Orthorhombic Ni2GaSb from first principles

The starting structure is that of NiSi (Pnma), with Si replaced by equal parts of Ga and Sb in one ordered arrangement.

The geometry is from PBEsol (GPAW, 600 eV cutoff) under symmetry constraints. Values from the machine-learned potential PET-OMat-S follow a separate relaxation.

Computing times, on virtual CPUs of a shared server
Method | k-points | One run
PBEsol (GPAW) | 10×6×6 | 7.6 min on 8 CPUs
PET-OMat-S | n/a | under 1 s on 1 CPU
One run is the wall time to compute the 8-atom cell from scratch, at fixed geometry with those k-points, plus any analysis of its bands, orbitals and charges, which differs between methods.

The density of states is a broadened average over interpolated bands, and can be 20% or more from the value at the Fermi level itself. The properties listed below are for a state with no moment on Ni.

The crystal is orthorhombic (Pmn21). Its primitive cell in extended XYZ format, in Å:
8
Lattice="3.6352 0 0 0 5.5316 0 0 0 5.8701" pbc="T T T"
Ni 1.818 1.389 1.824
Ni 0 1.508 4.002
Ni 1.818 4.024 1.067
Ni 0 4.142 4.759
Ga 1.818 3.063 3.523
Ga 0 2.468 0.588
Sb 0 5.163 2.392
Sb 1.818 0.369 5.327

Property | PBEsol | PET-OMat-S
Formation energy (eV/atom) | −0.299 | −0.236
Volume per atom (Å³) | 14.75 | 15.41
Bulk modulus (GPa) | n/a | 98
Density of states at E_F (states/eV per atom) | 0.31 | n/a

It has no band gap in PBEsol.

At 0 K, PET-OMat-S finds no imaginary vibration in a supercell of 64 atoms.